Relaxed structures: BaGaGeH

Films of BaGaGeH with (11-20) faces were cut to different thicknesses. Each has the bulk's composition, and bare surfaces. The in-plane lattice was held at the bulk's, and all atoms relaxed.

BaGaGeH (P3m1), relaxed in HSE06:
{"group": "P3m1", "cell": {"a": 4.335, "c": 5.233}, "sites": [["Ba", "1a", 0, 0, 0.9991], ["Ga", "1b", "1/3", "2/3", 0.4502], ["Ge", "1c", "2/3", "1/3", 0.5519], ["H", "1b", "1/3", "2/3", 0.119]]}

BaGaGeH (P3m1), relaxed in r2SCAN+D3(BJ):
{"group": "P3m1", "cell": {"a": 4.308, "c": 5.198}, "sites": [["Ba", "1a", 0, 0, 0.9979], ["Ga", "1b", "1/3", "2/3", 0.4509], ["Ge", "1c", "2/3", "1/3", 0.5505], ["H", "1b", "1/3", "2/3", 0.121]]}

The (11-20) surface of BaGaGeH (P3m1), 4.3 Å film, relaxed in HSE06:
8
Lattice="5.2335 0 0 0 7.5078 0 0 0 15.1535" pbc="T T F"
H 3.843 1.684 5.35
Ba 0.248 3.714 6.282
Ge 2.707 6.081 6.508
Ga 3.039 1.033 6.638
Ga 3.039 4.787 8.516
Ge 2.707 2.328 8.646
Ba 0.248 7.468 8.871
H 3.843 5.438 9.804

The (11-20) surface of BaGaGeH (P3m1), 4.3 Å film, relaxed in PBEsol:
8
Lattice="5.0899 0 0 0 7.4598 0 0 0 15.1535" pbc="T T F"
H 3.674 1.719 5.342
Ba 0.279 3.654 6.301
Ge 2.665 6.04 6.487
Ga 2.95 1.021 6.651
Ga 2.95 4.751 8.503
Ge 2.665 2.31 8.666
Ba 0.279 7.383 8.853
H 3.674 5.449 9.811

The (11-20) surface of BaGaGeH (P3m1), 4.3 Å film, relaxed in r2SCAN:
8
Lattice="5.2473 0 0 0 7.4957 0 0 0 15.1535" pbc="T T F"
H 3.81 1.693 5.374
Ba 0.276 3.696 6.285
Ge 2.738 6.079 6.496
Ga 3.04 1.024 6.663
Ga 3.04 4.772 8.491
Ge 2.738 2.331 8.657
Ba 0.276 7.444 8.869
H 3.81 5.441 9.779

The (11-20) surface of BaGaGeH (P3m1), 4.3 Å film, relaxed in r2SCAN+D3(BJ):
8
Lattice="5.198 0 0 0 7.4619 0 0 0 15.1535" pbc="T T F"
H 3.726 1.708 5.35
Ba 0.288 3.672 6.262
Ge 2.743 6.041 6.487
Ga 3.015 1.016 6.659
Ga 3.015 4.747 8.494
Ge 2.743 2.31 8.667
Ba 0.288 7.403 8.892
H 3.726 5.439 9.804

The (11-20) surface of BaGaGeH (P3m1), 6.5 Å film, relaxed in HSE06:
12
Lattice="5.2335 0 0 0 7.5078 0 0 0 17.3071" pbc="T T F"
H 2.418 1.898 5.405
Ge 2.997 6.055 6.333
Ba 0.542 3.846 6.368
Ga 2.903 0.936 6.635
Ge 3.068 2.4 8.654
H 5.138 4.816 8.654
Ga 3.279 5.019 8.654
Ba 0.309 7.342 8.654
Ga 2.903 0.936 10.672
Ba 0.542 3.846 10.939
Ge 2.997 6.055 10.974
H 2.418 1.898 11.902

The (11-20) surface of BaGaGeH (P3m1), 6.5 Å film, relaxed in PBEsol:
12
Lattice="5.0899 0 0 0 7.4598 0 0 0 17.3071" pbc="T T F"
H 2.627 1.99 5.381
Ge 2.84 6.021 6.347
Ba 0.434 3.725 6.405
Ga 2.847 0.958 6.627
Ge 2.873 2.384 8.654
H 4.934 4.764 8.654
Ga 3.081 4.961 8.654
Ba 0.322 7.265 8.654
Ga 2.847 0.958 10.68
Ba 0.434 3.725 10.902
Ge 2.84 6.021 10.96
H 2.627 1.99 11.926

The (11-20) surface of BaGaGeH (P3m1), 6.5 Å film, relaxed in r2SCAN:
12
Lattice="5.2473 0 0 0 7.4957 0 0 0 17.3071" pbc="T T F"
H 2.459 1.893 5.41
Ge 2.987 6.054 6.349
Ba 0.536 3.82 6.363
Ga 2.918 0.941 6.645
Ge 3.063 2.401 8.654
H 5.121 4.811 8.654
Ga 3.292 5.007 8.654
Ba 0.314 7.341 8.654
Ga 2.918 0.941 10.663
Ba 0.536 3.82 10.944
Ge 2.987 6.054 10.958
H 2.459 1.893 11.897

The (11-20) surface of BaGaGeH (P3m1), 6.5 Å film, relaxed in r2SCAN+D3(BJ):
12
Lattice="5.198 0 0 0 7.4619 0 0 0 17.3071" pbc="T T F"
H 2.489 1.909 5.399
Ge 2.95 6.024 6.346
Ba 0.503 3.787 6.357
Ga 2.897 0.941 6.638
Ge 3.014 2.386 8.654
H 5.065 4.782 8.654
Ga 3.24 4.981 8.654
Ba 0.318 7.302 8.654
Ga 2.897 0.941 10.669
Ba 0.503 3.787 10.95
Ge 2.95 6.024 10.962
H 2.489 1.909 11.908

The (11-20) surface of BaGaGeH (P3m1), 8.6 Å film, relaxed in HSE06:
16
Lattice="5.2335 0 0 0 7.5078 0 0 0 19.4606" pbc="T T F"
H 2.504 1.949 5.314
Ba 0.382 3.885 6.311
Ge 2.844 6.091 6.334
Ga 2.826 0.981 6.587
Ge 2.81 2.403 8.598
H 4.93 4.873 8.595
Ga 3.12 4.979 8.6
Ba 0.259 7.373 8.696
Ba 0.259 3.619 10.764
H 4.93 1.119 10.865
Ga 3.12 1.226 10.86
Ge 2.81 6.157 10.862
Ga 2.826 4.735 12.874
Ge 2.844 2.337 13.126
Ba 0.382 0.131 13.15
H 2.504 5.702 14.147

The (11-20) surface of BaGaGeH (P3m1), 8.6 Å film, relaxed in PBEsol:
16
Lattice="5.0899 0 0 0 7.4598 0 0 0 19.4606" pbc="T T F"
H 2.529 1.984 5.341
Ge 2.741 6.05 6.336
Ba 0.343 3.797 6.358
Ga 2.768 0.977 6.606
Ge 2.72 2.39 8.61
H 4.794 4.848 8.592
Ga 2.989 4.954 8.6
Ba 0.252 7.327 8.714
Ba 0.252 3.597 10.747
H 4.794 1.118 10.869
Ga 2.989 1.224 10.861
Ge 2.72 6.12 10.851
Ga 2.768 4.707 12.854
Ba 0.343 0.067 13.103
Ge 2.741 2.32 13.125
H 2.529 5.714 14.119

The (11-20) surface of BaGaGeH (P3m1), 8.6 Å film, relaxed in r2SCAN:
16
Lattice="5.2473 0 0 0 7.4957 0 0 0 19.4606" pbc="T T F"
H 2.544 1.945 5.332
Ba 0.38 3.856 6.307
Ge 2.84 6.091 6.345
Ga 2.848 0.981 6.606
Ge 2.811 2.402 8.606
H 4.914 4.868 8.588
Ga 3.126 4.971 8.598
Ba 0.263 7.367 8.696
Ba 0.263 3.619 10.765
H 4.914 1.12 10.873
Ga 3.126 1.224 10.863
Ge 2.811 6.15 10.854
Ga 2.848 4.729 12.855
Ge 2.84 2.343 13.115
Ba 0.38 0.108 13.153
H 2.544 5.692 14.128

The (11-20) surface of BaGaGeH (P3m1), 8.6 Å film, relaxed in r2SCAN+D3(BJ):
16
Lattice="5.198 0 0 0 7.4619 0 0 0 19.4606" pbc="T T F"
H 2.597 1.96 5.333
Ba 0.342 3.823 6.305
Ge 2.801 6.061 6.344
Ga 2.831 0.978 6.607
Ge 2.771 2.388 8.608
H 4.86 4.845 8.585
Ga 3.079 4.947 8.598
Ba 0.261 7.333 8.702
Ba 0.261 3.602 10.758
H 4.86 1.114 10.876
Ga 3.079 1.216 10.862
Ge 2.771 6.119 10.852
Ga 2.831 4.709 12.854
Ge 2.801 2.33 13.117
Ba 0.342 0.092 13.156
H 2.597 5.691 14.127

The (11-20) surface of BaGaGeH (P3m1), 10.8 Å film, relaxed in HSE06:
20
Lattice="5.2335 0 0 0 7.5078 0 0 0 21.6142" pbc="T T F"
H 2.516 2.003 5.342
Ba 0.325 3.897 6.297
Ge 2.794 6.115 6.305
Ga 2.776 1.003 6.605
Ge 2.688 2.435 8.608
H 4.868 4.869 8.58
Ga 3.073 4.998 8.576
Ba 0.192 7.386 8.656
Ga 3.054 1.166 10.807
H 4.813 1.177 10.807
Ba 0.232 3.681 10.807
Ge 2.623 6.144 10.807
Ge 2.688 2.435 13.006
H 4.868 4.869 13.035
Ga 3.073 4.998 13.038
Ba 0.192 7.386 12.958
Ga 2.776 1.003 15.01
Ba 0.325 3.897 15.317
Ge 2.794 6.115 15.309
H 2.516 2.003 16.272

The (11-20) surface of BaGaGeH (P3m1), 10.8 Å film, relaxed in PBEsol:
20
Lattice="5.0899 0 0 0 7.4598 0 0 0 21.6142" pbc="T T F"
H 2.559 2.04 5.378
Ge 2.688 6.073 6.317
Ba 0.28 3.803 6.353
Ga 2.727 1 6.631
Ge 2.601 2.424 8.623
H 4.738 4.843 8.587
Ga 2.947 4.971 8.583
Ba 0.192 7.338 8.677
Ga 2.937 1.164 10.807
H 4.695 1.169 10.807
Ba 0.208 3.66 10.807
Ge 2.54 6.106 10.807
Ba 0.192 7.338 12.937
Ge 2.601 2.424 12.991
H 4.738 4.843 13.027
Ga 2.947 4.971 13.031
Ga 2.727 1 14.984
Ba 0.28 3.803 15.261
Ge 2.688 6.073 15.297
H 2.559 2.04 16.236

The (11-20) surface of BaGaGeH (P3m1), 10.8 Å film, relaxed in r2SCAN:
20
Lattice="5.2473 0 0 0 7.4957 0 0 0 21.6142" pbc="T T F"
H 2.574 1.998 5.357
Ba 0.317 3.868 6.296
Ge 2.789 6.114 6.322
Ga 2.802 1.003 6.623
Ge 2.689 2.435 8.614
H 4.853 4.862 8.575
Ga 3.077 4.989 8.58
Ba 0.199 7.378 8.656
Ga 3.056 1.167 10.807
H 4.799 1.178 10.807
Ba 0.235 3.678 10.807
Ge 2.631 6.136 10.807
Ge 2.689 2.435 13
H 4.853 4.862 13.039
Ga 3.077 4.989 13.034
Ba 0.199 7.378 12.958
Ga 2.802 1.003 14.991
Ba 0.317 3.868 15.319
Ge 2.789 6.114 15.292
H 2.574 1.998 16.257

The (11-20) surface of BaGaGeH (P3m1), 10.8 Å film, relaxed in r2SCAN+D3(BJ):
20
Lattice="5.198 0 0 0 7.4619 0 0 0 21.6142" pbc="T T F"
H 2.619 2.012 5.366
Ba 0.282 3.833 6.299
Ge 2.752 6.084 6.327
Ga 2.786 1.002 6.628
Ge 2.652 2.423 8.619
H 4.804 4.839 8.576
Ga 3.035 4.965 8.584
Ba 0.2 7.344 8.664
Ga 3.016 1.161 10.807
H 4.752 1.172 10.807
Ba 0.224 3.662 10.807
Ge 2.601 6.107 10.807
Ge 2.652 2.423 12.995
H 4.804 4.839 13.039
Ga 3.035 4.965 13.03
Ba 0.2 7.344 12.95
Ga 2.786 1.002 14.986
Ba 0.282 3.833 15.316
Ge 2.752 6.084 15.288
H 2.619 2.012 16.249
